Relaxed structures: TaNb3Mo3Al

In TaNb3Mo3Al, every Nb atom was replaced by Zr or W. Each began in the structure of TaNb3Mo3Al, and the atoms and the lattice relaxed within its symmetry.

TaNb3Mo3Al (R3), relaxed in optB86b-vdW (VASP):
{"group": "R3", "cell": {"a": 7.242, "c": 8.864}, "sites": [["Al", "3a", 0, 0, 0.5044], ["Mo", "9b", 0.0018, 0.2525, 0.7501], ["Nb", "9b", 0.0023, 0.7516, 0.2499], ["Ta", "3a", 0, 0, 0.9957]]}

TaNb3Mo3Al (R3), relaxed in vdW-DF2 (VASP):
{"group": "R3", "cell": {"a": 7.403, "c": 9.066}, "sites": [["Al", "3a", 0, 0, 0.5041], ["Mo", "9b", 0.0019, 0.253, 0.7501], ["Nb", "9b", 0.0027, 0.752, 0.2498], ["Ta", "3a", 0, 0, 0.996]]}

TaZr3Mo3Al (R3), relaxed in PBEsol (our DFT code):
{"group": "R3", "cell": {"a": 7.393, "c": 9.036}, "sites": [["Al", "3a", 0, 0, 0.5111], ["Mo", "9b", 0.0064, 0.2552, 0.7491], ["Ta", "3a", 0, 0, 0.9917], ["Zr", "9b", 0.001, 0.7493, 0.2499]]}

TaZr3Mo3Al (R3), relaxed in optB86b-vdW (VASP):
{"group": "R3", "cell": {"a": 7.434, "c": 9.085}, "sites": [["Al", "3a", 0, 0, 0.5111], ["Mo", "9b", 0.0067, 0.2557, 0.749], ["Ta", "3a", 0, 0, 0.9916], ["Zr", "9b", 0.0013, 0.7496, 0.2501]]}

TaZr3Mo3Al (R3), relaxed in vdW-DF2 (VASP):
{"group": "R3", "cell": {"a": 7.626, "c": 9.318}, "sites": [["Al", "3a", 0, 0, 0.5109], ["Mo", "9b", 0.0077, 0.2567, 0.7489], ["Ta", "3a", 0, 0, 0.9915], ["Zr", "9b", 0.0031, 0.7504, 0.2503]]}

TaW3Mo3Al (R3), relaxed in PBEsol (our DFT code):
{"group": "R3", "cell": {"a": 7.085, "c": 8.671}, "sites": [["Al", "3a", 0, 0, 0.5025], ["Mo", "9b", 0.0822, 0.4143, 0.416], ["Ta", "3a", 0, 0, 0.9975], ["W", "9b", 0.0015, 0.7526, 0.2506]]}

TaW3Mo3Al (R3), relaxed in optB86b-vdW (VASP):
{"group": "R3", "cell": {"a": 7.115, "c": 8.708}, "sites": [["Al", "3a", 0, 0, 0.5023], ["Mo", "9b", 0.0823, 0.4145, 0.416], ["Ta", "3a", 0, 0, 0.9977], ["W", "9b", 0.0016, 0.7526, 0.2507]]}

TaW3Mo3Al (R3), relaxed in vdW-DF2 (VASP):
{"group": "R3", "cell": {"a": 7.293, "c": 8.926}, "sites": [["Al", "3a", 0, 0, 0.5025], ["Mo", "9b", 0.0824, 0.4143, 0.4159], ["Ta", "3a", 0, 0, 0.9978], ["W", "9b", 0.0016, 0.7527, 0.2507]]}

TaW3Mo3Al (R3), held on the lattice of TaNb3Mo3Al, relaxed in r2SCAN (our DFT code):
{"group": "R3", "cell": {"a": 7.243, "c": 8.867}, "sites": [["Al", "3a", 0, 0, 0.5025], ["Mo", "9b", 0.0817, 0.4141, 0.4162], ["Ta", "3a", 0, 0, 0.9977], ["W", "9b", 0.0009, 0.7528, 0.2504]]}

TaW3Mo3Al (R3), held on the lattice of TaNb3Mo3Al, relaxed in PBEsol (our DFT code):
{"group": "R3", "cell": {"a": 7.191, "c": 8.805}, "sites": [["Al", "3a", 0, 0, 0.5026], ["Mo", "9b", 0.0819, 0.4142, 0.4161], ["Ta", "3a", 0, 0, 0.9977], ["W", "9b", 0.001, 0.7527, 0.2505]]}

TaW3Mo3Al (R3), held on the lattice of TaNb3Mo3Al, relaxed in optB86b-vdW (VASP):
{"group": "R3", "cell": {"a": 7.242, "c": 8.864}, "sites": [["Al", "3a", 0, 0, 0.5024], ["Mo", "9b", 0.082, 0.4143, 0.4162], ["Ta", "3a", 0, 0, 0.9979], ["W", "9b", 0.001, 0.7526, 0.2504]]}

TaW3Mo3Al (R3), held on the lattice of TaNb3Mo3Al, relaxed in vdW-DF2 (VASP):
{"group": "R3", "cell": {"a": 7.403, "c": 9.066}, "sites": [["Al", "3a", 0, 0, 0.5026], ["Mo", "9b", 0.0821, 0.4142, 0.416], ["Ta", "3a", 0, 0, 0.9979], ["W", "9b", 0.0011, 0.7528, 0.2505]]}
